Crystal record: MgAlInTe4 (Ama2)

This crystal was modelled from MgGa2Te4 (I-42m) by rearranging the Mg and Ga atoms into a pattern of space group Ama2, then replacing Ga by Al, then replacing 50% of the Al by In in an ordered pattern.

Method
We optimised the atoms and lattice with plane-wave HSE06 in VASP, keeping the symmetry. For comparison we relaxed it with r2SCAN (VASP) and the machine-learned potential PET-OMAD-S.

Computing times, on virtual CPUs of a shared AMD EPYC server
Method | k-points | One run
HSE06 (VASP) | 2×2×2 | not given
r2SCAN (VASP) | 4×4×3 | not given
MS2 (GPAW) | 4×4×3 | 6.7 min on 8 CPUs
MGGAC (VASP) | 4×4×3 | not given
sX-LDA (VASP) | 2×2×2 | not given
PET-OMAD-S | n/a | under 1 s on 1 CPU
One run is the wall time to compute the 14-atom cell from scratch, at fixed geometry with those k-points, plus any analysis of its bands, orbitals and charges, which differs between methods. Semilocal runs correct the energies, forces and stresses of HSE06 (VASP) and sX-LDA (VASP) for a coarse k-mesh, and a single run's time leaves them out.

Spin-orbit coupling is left out of the properties listed below, though the crystal holds Te. The HSE06 k-mesh is coarse, which can put its gap about 0.05 eV off.

Structure
data_MgAlInTe4
_symmetry_space_group_name_H-M 'Ama2'
_symmetry_Int_Tables_number 40
_cell_length_a 8.698
_cell_length_b 8.768
_cell_length_c 12.572
_cell_angle_alpha 90
_cell_angle_beta 90
_cell_angle_gamma 90
loop_
_atom_site_label
_atom_site_fract_x
_atom_site_fract_y
_atom_site_fract_z
In1 0.25 0.2267 0.7488
Mg1 0 0 0.5047
Al1 0 0 0.9946
Te1 0.25 0.4622 0.1334
Te2 0.25 0.0054 0.1233
Te3 0.0194 0.2586 0.3726

Stability
At 0 K, PET-OMAD-S finds no imaginary vibration at the zone centre. Its HSE06 energy of mixing from MgAl2Te4 and MgIn2Te4 in the Ama2 structure is +6 meV/atom.

Properties
Property | Method and value
Band gap (eV) | HSE06 gives 1.75, r2SCAN gives 1.44
Formation energy (eV/atom) | HSE06 gives −0.642, r2SCAN gives −0.648, PET-OMAD-S gives −0.456
Volume per atom (Å³) | HSE06 gives 34.24, r2SCAN gives 34.40, PET-OMAD-S gives 32.84
Bulk modulus (GPa) | PET-OMAD-S gives 29

In HSE06 the gap is direct in this ordered cell; the valence edge is mainly Te p; the conduction edge is mainly Te s, Al s and Te p. PBEsol in the program VASP disagrees on the band gap, giving 0.95 eV.